Zr2WMoS8 (P3m1)

The starting structure is that of MoS2 (P6_3/mmc), with 1/2 of the Mo replaced by Zr and 1/4 of the Mo replaced by W in one ordered arrangement.

How was it computed?
PBE+D3(BJ): plane-wave DFT (VASP), gave the structure

Computing times, on virtual CPUs of a shared server
Method | k-points | One run
PBE+D3(BJ) (VASP) | 11×11×2 | 7.6 min on 2 CPUs
One run is the wall time to compute the 12-atom cell from scratch, at fixed geometry with those k-points, plus any analysis of its bands, orbitals and charges, which differs between methods.

The density of states is a broadened average over interpolated bands, and can be 20% or more from the value at the Fermi level itself. The orbitals' densities at the program's own Fermi level add up to more than the PBE+D3(BJ) density of states. Two such values in three are over 10% too low, and some by half. The formation energy's elemental references include the S8 molecule. The k-mesh alone can make changes of about 3% in the density of states, so its trend here is hardly resolved.

What does the calculation predict?
Property | PBE+D3(BJ)
Formation energy (eV/atom) | −1.133
Volume per atom (Å³) | 19.35
Density of states within 0.4 eV of E_F (states/eV per atom) | 0.16

It has no band gap in PBE+D3(BJ), and the states at the Fermi level are mainly Zr d and S p.

Where are the atoms?
The crystal is trigonal (P3m1). Its primitive cell in POSCAR format:
Zr2WMoS8
1.0
2.8866 0 -1.6666
-2.8866 0 -1.6666
0 24.1278 0
S Zr Mo W
8 2 1 1
Direct
0 0 0.6893
0.3333 0.6667 0.8099
0 0 0.5644
0.3333 0.6667 0.9354
0 0 0.1904
0.3333 0.6667 0.31
0 0 0.0551
0.3333 0.6667 0.4453
0 0 0.3775
0.3333 0.6667 0.123
0.3333 0.6667 0.627
0 0 0.8726